Relaxed structures: Zr

The amount of Hf in Zr was varied, by putting it in place of one Zr atom in cells of 36, 24 and 16 atoms. In each cell the atoms and the lattice relaxed.

Hf substituting for Zr in Zr (P63/mmc), 2.78% Hf, relaxed in r2SCAN (VASP):
{"group": "P-6m2", "cell": {"a": 9.732, "c": 10.297}, "sites": [["Hf", "1a", 0, 0, 0], ["Zr", "1b", 0, 0, 0.5], ["Zr", "1c", "1/3", "2/3", 0], ["Zr", "1d", "1/3", "2/3", 0.5], ["Zr", "1e", "2/3", "1/3", 0], ["Zr", "1f", "2/3", "1/3", 0.5], ["Zr", "6l", 0.3324, 0.0003, 0], ["Zr", "6m", 0.0002, 0.3333, 0.5], ["Zr", "6n", 0.1106, 0.2212, 0.249], ["Zr", "6n", 0.1111, 0.5555, 0.2498], ["Zr", "6n", 0.4448, 0.2224, 0.2502]]}

Hf substituting for Zr in Zr (P63/mmc), 2.78% Hf, relaxed in PBE (VASP):
{"group": "P-6m2", "cell": {"a": 9.703, "c": 10.329}, "sites": [["Hf", "1a", 0, 0, 0], ["Zr", "1b", 0, 0, 0.5], ["Zr", "1c", "1/3", "2/3", 0], ["Zr", "1d", "1/3", "2/3", 0.5], ["Zr", "1e", "2/3", "1/3", 0], ["Zr", "1f", "2/3", "1/3", 0.5], ["Zr", "6l", 0.3325, 0.0002, 0], ["Zr", "6m", 0.0001, 0.3333, 0.5], ["Zr", "6n", 0.1107, 0.2215, 0.2492], ["Zr", "6n", 0.111, 0.5555, 0.2499], ["Zr", "6n", 0.4448, 0.2224, 0.2502]]}

Hf substituting for Zr in Zr (P63/mmc), 4.17% Hf, relaxed in r2SCAN (VASP):
{"group": "R32", "cell": {"a": 11.238, "c": 15.427}, "sites": [["Hf", "3b", 0, 0, 0.5], ["Zr", "6c", 0, 0, 0.1663], ["Zr", "9d", 0, 0.1675, 0], ["Zr", "9d", 0, 0.6675, 0], ["Zr", "9e", 0, 0.4997, 0.5], ["Zr", "18f", 0, 0.1658, 0.666], ["Zr", "18f", 0.0011, 0.5006, 0.1664]]}

Hf substituting for Zr in Zr (P63/mmc), 4.17% Hf, relaxed in PBE (VASP):
{"group": "R32", "cell": {"a": 11.199, "c": 15.491}, "sites": [["Hf", "3b", 0, 0, 0.5], ["Zr", "6c", 0, 0, 0.1664], ["Zr", "9d", 0, 0.1672, 0], ["Zr", "9d", 0, 0.6673, 0], ["Zr", "9e", 0, 0.4997, 0.5], ["Zr", "18f", 0.0002, 0.1661, 0.3339], ["Zr", "18f", 0.0009, 0.5005, 0.1665]]}

Hf substituting for Zr in Zr (P63/mmc), 6.25% Hf, relaxed in r2SCAN (VASP):
{"group": "Fmm2", "cell": {"a": 10.311, "b": 12.964, "c": 11.217}, "sites": [["Hf", "4a", 0, 0, 0.5837], ["Zr", "4a", 0, 0, 0.0836], ["Zr", "8b", 0.25, 0.25, 0.4159], ["Zr", "8c", 0, 0.1244, 0.8329], ["Zr", "8c", 0, 0.1248, 0.334], ["Zr", "8c", 0, 0.2493, 0.5833], ["Zr", "8d", 0.2488, 0, 0.4176], ["Zr", "16e", 0.2492, 0.1245, 0.6663]]}

Hf substituting for Zr in Zr (P63/mmc), 6.25% Hf, relaxed in PBE (VASP):
{"group": "Fmm2", "cell": {"a": 10.343, "b": 12.918, "c": 11.185}, "sites": [["Hf", "4a", 0, 0, 0.584], ["Zr", "4a", 0, 0, 0.0839], ["Zr", "8b", 0.25, 0.25, 0.4157], ["Zr", "8c", 0, 0.1245, 0.8332], ["Zr", "8c", 0, 0.1248, 0.3342], ["Zr", "8c", 0, 0.2494, 0.5837], ["Zr", "8d", 0.2489, 0, 0.4171], ["Zr", "16e", 0.2493, 0.1246, 0.6661]]}
